Monoclinic K5AuBr4 from first principles

K5AuBr4 was built from K5AuCl4 (C2/m) by replacing Cl by Br.

How was it computed?
We optimised the atoms and lattice with plane-wave r2SCAN in our DFT code, keeping the symmetry. We then ran G0W0@HSE06 (VASP) on the result. For comparison we relaxed it with PBEsol (our DFT code).

Computing times, on virtual CPUs of a shared Intel Xeon server
Method | k-points | One run
r2SCAN (our DFT code) | 6×6×6 | 3.5 min on 2 CPUs
PBEsol (our DFT code) | 6×6×6 | 2.3 min on 2 CPUs
r2SCAN+SOC (our DFT code) | 6×6×6 | 6.9 min on 4 CPUs
HSE06 (our DFT code) | 3×3×3 | 1.7 min on 2 CPUs
DD-PBE0 (VASP) | 3×3×3 | not given
G0W0@HSE06 (VASP) | 2×2×2 | not given
evGW@r2SCAN (VASP) | 2×2×2 | not given
One run is the wall time to compute the 10-atom cell from scratch, at fixed geometry with those k-points, plus any analysis of its bands, orbitals and charges, which differs between methods. One run of DD-PBE0 (VASP) leaves out the run for its permittivity.

The G0W0@HSE06 gap is rough, as its basis and k-mesh aren't fully converged. The formation energy's elemental references include the Br2 molecule.

Where are the atoms?
{"space_group": "C2/m (No. 12)", "abc_angstrom": [15.562, 4.673, 11.492], "angles": [90, 119.6, 90], "sites": [["Br", "4i", 0.2008, 0, 0.2991], ["Br", "4i", 0.4007, 0, 0.1004], ["K", "2a", 0, 0, 0], ["K", "4i", 0.7993, 0, 0.1976], ["K", "4i", 0.398, 0, 0.6017], ["Au", "2c", 0, 0, 0.5]]}

What is known of its stability?
At 0 K, r2SCAN finds no imaginary vibration at the zone centre.

What does the calculation predict?
Property | Method and value
Band gap (eV) | r2SCAN gives 3.78, G0W0@HSE06 gives 5.81, PBEsol gives 3.41
Formation energy (eV/atom) | r2SCAN gives −1.707, PBEsol gives −1.485
Volume per atom (Å³) | r2SCAN gives 36.33, PBEsol gives 35.40
Mean static permittivity | r2SCAN gives 5.1, PBEsol gives 5.6
Bulk modulus (GPa) | PBEsol gives 15
Harmonic-mean hole mass (m_e) | r2SCAN gives 2.89, PBEsol gives 2.75

In r2SCAN the valence edge is mainly Au s. evGW@r2SCAN tends to overestimate gaps. The self-consistent evGW@r2SCAN in the program VASP gives a band gap of 6.35 eV.